Computed properties of LuCoH3 (Cmcm)

The starting structure is a calculated one, made by putting other elements into a structure from the Materials Project or the Crystallography Open Database and relaxing it with the learned potential PET-OMat.

The geometry is from r2SCAN (our DFT code, 500 eV cutoff) under symmetry constraints. Single-point runs followed with the hybrid HSE06 (our DFT code). Values from PBEsol (our DFT code) and the machine-learned potential MACE-MPA-0 follow a separate relaxation.

Computing times, on virtual CPUs of a shared AMD EPYC server
Method | k-points | One run
r2SCAN (our DFT code) | 9×9×7 | 46 s on 1 CPU
r2SCAN (VASP) | 9×9×7 | not given
PBEsol (our DFT code) | 9×9×7 | 27 s on 1 CPU
r2SCAN+rVV10 (our DFT code) | 9×9×7 | 30 s on 1 CPU
HSE06 (our DFT code) | 9×9×7 | 44 s on 6 CPUs
HSEsol (our DFT code) | 5×5×4 | 50 s on 1 CPU
MACE-MPA-0 | n/a | under 1 s on 1 CPU
PBEsol+DMFT (w2dynamics) | 10×8×10 | not given
One run is the wall time to compute the 10-atom cell from scratch, at fixed geometry with those k-points, plus any analysis of its bands, orbitals and charges, which differs between methods. DMFT's k-points and times are for primitive cells, which can have fewer atoms, and one run covers its bands and all the iterations of its loop.

The properties listed below are for a state with no moment on Co. Bulk LuCoH3 was computed without spin, since parallel spins gain little or nothing in it. At its relaxed geometry under PBEsol, an antiparallel start keeps its moments and ends about 10 meV per magnetic atom lower, which may be the k-mesh's error, so whether it is magnetic is left open. HSE06 tends to make a metal's bands too wide and its moments too large, so a GGA is often nearer to measurement. The density of states is a broadened average over interpolated bands, and can be 20% or more from the value at the Fermi level itself.

data_LuCoH3
_symmetry_space_group_name_H-M 'Cmcm'
_symmetry_Int_Tables_number 63
_cell_length_a 3.543
_cell_length_b 10.789
_cell_length_c 4.422
_cell_angle_alpha 90
_cell_angle_beta 90
_cell_angle_gamma 90
loop_
_atom_site_label
_atom_site_fract_x
_atom_site_fract_y
_atom_site_fract_z
H1 0 0.0787 0.25
H2 0 0.6844 0.0076
Co1 0 0.581 0.25
Lu1 0 0.1282 0.75

At 0 K, PBEsol finds no imaginary vibration at the zone centre.

Formation energy (eV/atom): r2SCAN gives −0.506, PBEsol gives −0.551, MACE-MPA-0 gives −0.564
Volume per atom (Å³): r2SCAN gives 8.45, PBEsol gives 8.26, MACE-MPA-0 gives 8.47
Bulk modulus (GPa): PBEsol gives 126, MACE-MPA-0 gives 119
Density of states at E_F (states/eV per atom): r2SCAN gives 0.18, HSE06 gives 0.09, PBEsol gives 0.22
Shear modulus (GPa): PBEsol gives 72, MACE-MPA-0 gives 71
Debye temperature from elasticity (K): PBEsol gives 451, MACE-MPA-0 gives 447

It has no band gap in r2SCAN, and the states at the Fermi level are mainly Co d. It has none in HSE06 either. Dynamical mean-field theory (PBEsol+DMFT in w2dynamics; U = 7.3 eV and J = 0.88 eV on Co d; no 4f states) describes the paramagnet at 600 K. Such results depend on U and J. The paramagnet is a Fermi liquid. It has a mass enhancement of 1.5 and no large unscreened d moment.